Relaxed structures: Fe3Ni

Superlattices of Fe3Ni and Fe3Pt were built with (001) interfaces. Each has n planes of Ni and then n of Pt, and n was varied. Each stands free: its atoms and lattice relaxed, so the two kinds of layer share one in-plane lattice. The two pure crystals are given unstrained, in the same structure.

Fe6NiPt (P4/mmm), 1 + 1 superlattice, spin-polarized, relaxed in PBEsol (VASP):
{"group": "P4/mmm", "cell": {"a": 3.913, "c": 6.167}, "sites": [["Fe", "1c", 0.5, 0.5, 0], ["Fe", "1d", 0.5, 0.5, 0.5], ["Fe", "4i", 0, 0.5, 0.2627], ["Ni", "1b", 0, 0, 0.5], ["Pt", "1a", 0, 0, 0]]}

Fe6NiPt (P4/mmm), 2 + 2 superlattice, spin-polarized, relaxed in PBEsol (VASP):
{"group": "P4/mmm", "cell": {"a": 3.897, "c": 12.441}, "sites": [["Fe", "2e", 0, 0.5, 0.5], ["Fe", "2f", 0, 0.5, 0], ["Fe", "2h", 0.5, 0.5, 0.1324], ["Fe", "2h", 0.5, 0.5, 0.382], ["Fe", "4i", 0, 0.5, 0.2644], ["Ni", "2g", 0, 0, 0.386], ["Pt", "2g", 0, 0, 0.133]]}
